Relaxed structures: CdHgSSe

Biaxial strain was applied to CdHgSSe in the (0001) plane. Positive strain is tensile. Indices refer to the conventional cell of the ordered crystal (R3m). The atoms and the rest of the lattice relaxed, so that the only stress is the imposed one.

CdHgSSe (R3m), -1.5% biaxial strain in the (0001) plane, relaxed in PBEsol (VASP):
{"group": "R3m", "cell": {"a": 4.174, "c": 21.006}, "sites": [["Cd", "3a", 0, 0, 0.0043], ["Hg", "3a", 0, 0, 0.4978], ["S", "3a", 0, 0, 0.1241], ["Se", "3a", 0, 0, 0.6238]]}

CdHgSSe (R3m), -3% biaxial strain in the (0001) plane, relaxed in PBEsol (VASP):
{"group": "R3m", "cell": {"a": 4.11, "c": 21.302}, "sites": [["Cd", "3a", 0, 0, 0.0053], ["Hg", "3a", 0, 0, 0.4991], ["S", "3a", 0, 0, 0.123], ["Se", "3a", 0, 0, 0.6226]]}

CdHgSSe (R3m), -4.5% biaxial strain in the (0001) plane, relaxed in PBEsol (VASP):
{"group": "R3m", "cell": {"a": 4.047, "c": 21.602}, "sites": [["Cd", "3a", 0, 0, 0.9937], ["Hg", "3a", 0, 0, 0.4995], ["S", "3a", 0, 0, 0.8782], ["Se", "3a", 0, 0, 0.3785]]}

CdHgSSe (R3m), -4.5% biaxial strain in the (0001) plane, other dimensions held, relaxed in PBEsol (VASP):
{"group": "R3m", "cell": {"a": 4.047, "c": 20.72}, "sites": [["Cd", "3a", 0, 0, 0.9948], ["Hg", "3a", 0, 0, 0.5014], ["S", "3a", 0, 0, 0.8766], ["Se", "3a", 0, 0, 0.3772]]}
